Computed properties of Tl2Ga2S3Te (P3m1)

This crystal was modelled from In2Ga2S3Te (P3m1; itself made from GaS by substitution) by replacing In by Tl.

How was it computed?
r2SCAN+D3(BJ): meta-GGA DFT (our DFT code), gave the structure
HSE06+D3(BJ): hybrid DFT (our DFT code), relaxed for itself
rVV10: plane-wave DFT (our DFT code), relaxed for itself

Computing times, on virtual CPUs of a shared AMD EPYC server
Method | k-points | One run
r2SCAN+D3(BJ) (our DFT code) | 11×11×2 | 73 s on 1 CPU
r2SCAN+D3(BJ) (VASP) | 11×11×2 | not given
rVV10 (our DFT code) | 11×11×2 | 54 s on 1 CPU
LAK (VASP) | 11×11×2 | not given
HLE17 (VASP) | 11×11×2 | not given
HISS+SOC (our DFT code) | 6×6×1 | 3.2 min on 4 CPUs
HSE06+D3(BJ) (our DFT code) | 10×10×2 | 51 s on 6 CPUs
One run is the wall time to compute the 8-atom cell from scratch, at fixed geometry with those k-points, plus any analysis of its bands, orbitals and charges, which differs between methods.

Spin-orbit coupling is left out of the properties listed below, though the crystal holds Te and Tl. The formation energy's elemental references include the S8 molecule. HSE06+D3(BJ) (our DFT code): In tests on layered crystals, this functional made a layer's own lattice about 1% too small, and put the layers about 3% too close.

Where are the atoms?
{"space_group": "P3m1 (No. 156)", "abc_angstrom": [3.9, 3.9, 16.295], "angles": [90, 90, 120], "sites": [["S", "1a", 0, 0, 0.9066], ["S", "1b", 0.3333, 0.6667, 0.087], ["S", "1a", 0, 0, 0.6121], ["Ga", "1a", 0, 0, 0.325], ["Ga", "1b", 0.3333, 0.6667, 0.6685], ["Tl", "1b", 0.3333, 0.6667, 0.8296], ["Tl", "1a", 0, 0, 0.1647], ["Te", "1b", 0.3333, 0.6667, 0.4065]]}

What does the calculation predict?
Property | r2SCAN+D3(BJ) | HSE06+D3(BJ) | rVV10
Band gap (eV) | 0.39 | 0.66 | 0.20
Formation energy (eV/atom) | −0.391 | −0.380 | −0.310
Volume per atom (Å³) | 26.84 | 25.59 | 28.10
Bulk modulus (GPa) | n/a | n/a | 29
Harmonic-mean electron mass (m_e) | 0.163 | 0.132 | n/a
Harmonic-mean hole mass (m_e) | 0.32 | 0.22 | n/a

In r2SCAN+D3(BJ) the gap is nearly direct.

What is known of its stability?
At 0 K, r2SCAN+D3(BJ) finds no imaginary vibration at the zone centre.